Relaxed structures: MnO2

One point defect at a time was put into MnO2: O vacancy; Mn vacancy; F interstitial. The perfect cell has 24 atoms. Its lattice was held, and the atoms relaxed.

A neutral O vacancy in MnO2 (Fd-3m), 24-atom cell, spin-polarized, not the ground state, relaxed in PBEsol:
23
Lattice="0 -4.0054 -4.0054 0 -4.0054 4.0054 -8.0108 0 0" pbc="T T T"
O -4.885 -3.106 -3.105
Mn -5.02 -5.003 -2.987
Mn -3.015 -3.01 -3.009
O -1.096 -2.872 -2.871
O -5.113 -5.113 -1.106
O -2.857 -2.855 -1.097
Mn -5.02 -6.994 -0.997
Mn -6.988 -5.015 -1.008
Mn -1.002 -3.075 -1.02
Mn -3.098 -1.007 -1.006
O -0.887 -4.939 -0.932
O -7.133 -3.116 -0.895
O -4.931 -0.886 -0.885
Mn -1.002 -5.026 0.932
O -7.133 -4.902 0.891
O -0.9 -3.139 0.868
O -3.111 -0.884 0.879
Mn -7.008 -3.011 0.995
O -5.121 -2.885 1.121
O -6.902 -1.116 1.111
O -2.857 -5.103 1.151
O -6.902 -2.896 2.891
O -3.111 -3.127 3.122

A neutral O vacancy in MnO2 (Fd-3m), 24-atom cell, spin-polarized, not the ground state, relaxed in r2SCAN+rVV10:
23
Lattice="0 -3.999 -3.999 0 -3.999 3.999 -7.998 0 0" pbc="T T T"
O -3.134 -4.868 -3.083
O -4.893 -3.072 -3.071
Mn -5.019 -4.977 -2.994
Mn -3.016 -2.985 -2.984
O -1.082 -2.896 -2.895
O -5.113 -5.089 -1.089
O -2.82 -2.863 -1.09
Mn -5.019 -6.994 -0.977
Mn -6.965 -5.018 -1.018
O -0.88 -4.977 -0.977
Mn -0.969 -3.099 -1.047
Mn -3.042 -0.985 -0.984
O -3.134 -7.083 -0.868
O -7.093 -3.118 -0.909
O -5.077 -0.844 -0.843
Mn -0.969 -5.047 0.901
O -7.093 -4.909 0.882
O -0.876 -3.139 0.861
Mn -6.991 -3.014 0.986
O -2.82 -5.09 1.137
O -5.108 -2.877 1.123
O -6.915 -1.115 1.107
O -6.915 -2.893 2.885

A neutral Mn vacancy in MnO2 (Fd-3m), 24-atom cell, spin-polarized, not the ground state, relaxed in r2SCAN:
{"group": "P2/m", "cell": {"a": 5.68, "b": 5.68, "c": 8.033, "beta": 90.0}, "sites": [["Mn", "1a", 0, 0, 0], ["Mn", "1f", 0, 0.5, 0.5], ["Mn", "1h", 0.5, 0.5, 0.5], ["Mn", "4o", 0.2578, 0.2423, 0.7573], ["O", "2m", 0.0239, 0, 0.764], ["O", "2m", 0.4518, 0, 0.7261], ["O", "2n", 0.0338, 0.5, 0.7331], ["O", "2n", 0.4747, 0.5, 0.738], ["O", "4o", 0.2316, 0.2344, 0.9725], ["O", "4o", 0.2488, 0.2819, 0.5141]]}

A neutral Mn vacancy in MnO2 (Fd-3m), 24-atom cell, spin-polarized, not the ground state, relaxed in PBEsol:
{"group": "P2/m", "cell": {"a": 5.664, "b": 5.664, "c": 8.011, "beta": 90.0}, "sites": [["Mn", "1a", 0, 0, 0], ["Mn", "1f", 0, 0.5, 0.5], ["Mn", "1h", 0.5, 0.5, 0.5], ["Mn", "4o", 0.2569, 0.2414, 0.7584], ["O", "2m", 0.0206, 0, 0.7635], ["O", "2m", 0.449, 0, 0.7251], ["O", "2n", 0.0344, 0.5, 0.731], ["O", "2n", 0.473, 0.5, 0.7375], ["O", "4o", 0.2289, 0.2346, 0.9711], ["O", "4o", 0.2487, 0.2832, 0.5132]]}

A neutral Mn vacancy in MnO2 (Fd-3m), 24-atom cell, spin-polarized, not the ground state, relaxed in r2SCAN+rVV10:
{"group": "P2/m", "cell": {"a": 5.655, "b": 5.655, "c": 7.998, "beta": 90.0}, "sites": [["Mn", "1a", 0, 0, 0], ["Mn", "1f", 0, 0.5, 0.5], ["Mn", "1h", 0.5, 0.5, 0.5], ["Mn", "4o", 0.2598, 0.2423, 0.7581], ["O", "2m", 0.0246, 0, 0.7634], ["O", "2m", 0.4558, 0, 0.7271], ["O", "2n", 0.0341, 0.5, 0.7341], ["O", "2n", 0.4777, 0.5, 0.7388], ["O", "4o", 0.233, 0.2348, 0.9744], ["O", "4o", 0.2491, 0.2805, 0.5141]]}

A neutral F interstitial in MnO2 (Fd-3m), 24-atom cell, spin-polarized, not the ground state, relaxed in r2SCAN:
{"group": "C2", "cell": {"a": 8.033, "b": 8.033, "c": 8.033, "beta": 90.0}, "sites": [["F", "2a", 0, 0.0963, 0], ["Mn", "4c", 0.1106, 0.619, 0.1363], ["Mn", "4c", 0.1167, 0.8812, 0.3699], ["Mn", "4c", 0.1329, 0.3689, 0.88], ["Mn", "4c", 0.1362, 0.1319, 0.6109], ["O", "4c", 0.1015, 0.1178, 0.3796], ["O", "4c", 0.1032, 0.3837, 0.1176], ["O", "4c", 0.118, 0.8964, 0.604], ["O", "4c", 0.1214, 0.6019, 0.8977], ["O", "4c", 0.1259, 0.6449, 0.372], ["O", "4c", 0.1301, 0.853, 0.1369], ["O", "4c", 0.1484, 0.367, 0.6424], ["O", "4c", 0.1621, 0.1319, 0.8388]]}

A neutral F interstitial in MnO2 (Fd-3m), 24-atom cell, spin-polarized, not the ground state, relaxed in PBEsol:
{"group": "C2", "cell": {"a": 8.011, "b": 8.011, "c": 8.011, "beta": 90.0}, "sites": [["F", "2a", 0, 0.086, 0], ["Mn", "4c", 0.1171, 0.6211, 0.1318], ["Mn", "4c", 0.121, 0.8772, 0.3734], ["Mn", "4c", 0.1298, 0.3739, 0.8758], ["Mn", "4c", 0.1304, 0.1279, 0.6162], ["O", "4c", 0.1065, 0.1148, 0.3839], ["O", "4c", 0.107, 0.3866, 0.1137], ["O", "4c", 0.1147, 0.8934, 0.6083], ["O", "4c", 0.1167, 0.6068, 0.8929], ["O", "4c", 0.1303, 0.6422, 0.3696], ["O", "4c", 0.1347, 0.8556, 0.1399], ["O", "4c", 0.1438, 0.3649, 0.6391], ["O", "4c", 0.1562, 0.1383, 0.8436]]}

A neutral F interstitial in MnO2 (Fd-3m), 24-atom cell, spin-polarized, not the ground state, relaxed in r2SCAN+rVV10:
{"group": "C2", "cell": {"a": 7.998, "b": 7.998, "c": 7.998, "beta": 90.0}, "sites": [["F", "2a", 0, 0.0964, 0], ["Mn", "4c", 0.1098, 0.6185, 0.1369], ["Mn", "4c", 0.1161, 0.8817, 0.3694], ["Mn", "4c", 0.1334, 0.3683, 0.8805], ["Mn", "4c", 0.1368, 0.1324, 0.6102], ["O", "4c", 0.1016, 0.1189, 0.3784], ["O", "4c", 0.1034, 0.3826, 0.1186], ["O", "4c", 0.119, 0.8962, 0.6043], ["O", "4c", 0.1226, 0.6021, 0.8977], ["O", "4c", 0.1246, 0.6446, 0.3731], ["O", "4c", 0.1289, 0.8532, 0.136], ["O", "4c", 0.1482, 0.368, 0.6421], ["O", "4c", 0.1624, 0.131, 0.8385]]}
